Trigonal Al8P3As5 from first principles

Al8P3As5 was derived from In8P3As5 (R3m; itself made from InAs by substitution) by replacing In by Al.

Method
We optimised the atoms and lattice with plane-wave PBEsol in VASP, keeping the symmetry. For comparison we relaxed it with the machine-learned potential PET-MAD-S 1.6+D3(BJ).

Computing times, on virtual CPUs of a shared server
Method | k-points | One run
PBEsol (VASP) | 7×7×7 | 4.4 min on 2 CPUs
PET-MAD-S 1.6+D3(BJ) | n/a | under 1 s on 1 CPU
One run is the wall time to compute the 16-atom cell from scratch, at fixed geometry with those k-points, plus any analysis of its bands, orbitals and charges, which differs between methods.

The formation energy's elemental references include orthorhombic P.

Structure
Trigonal, R3m (No. 160, hexagonal axes), with a = 3.961 Å, c = 77.622 Å
P 3a (0, 0, 0.2487), 3a (0, 0, 0.8752), 3a (0, 0, 0.1258)
As 3a (0, 0, 0.9994), 3a (0, 0, 0.6236), 3a (0, 0, 0.5007), 3a (0, 0, 0.7513), 3a (0, 0, 0.3754)
Al 3a (0, 0, 0.6552), 3a (0, 0, 0.2793), 3a (0, 0, 0.9058), 3a (0, 0, 0.5323), 3a (0, 0, 0.1564), 3a (0, 0, 0.7829), 3a (0, 0, 0.4070), 3a (0, 0, 0.0311)

Properties
Band gap (eV): PBEsol gives 1.18
Formation energy (eV/atom): PBEsol gives −0.479, PET-MAD-S 1.6+D3(BJ) gives −0.635
Volume per atom (Å³): PBEsol gives 21.97, PET-MAD-S 1.6+D3(BJ) gives 21.68
Bulk modulus (GPa): PET-MAD-S 1.6+D3(BJ) gives 74
Harmonic-mean electron mass (m_e): PBEsol gives 0.325
Harmonic-mean hole mass (m_e): PBEsol gives 0.35

In PBEsol the gap is indirect; the valence edge is mainly As p. mBJ in the program VASP has no result, as it failed a test of convergence.

Stability
At 0 K, PET-MAD-S 1.6+D3(BJ) finds no imaginary vibration in a supercell of 64 atoms.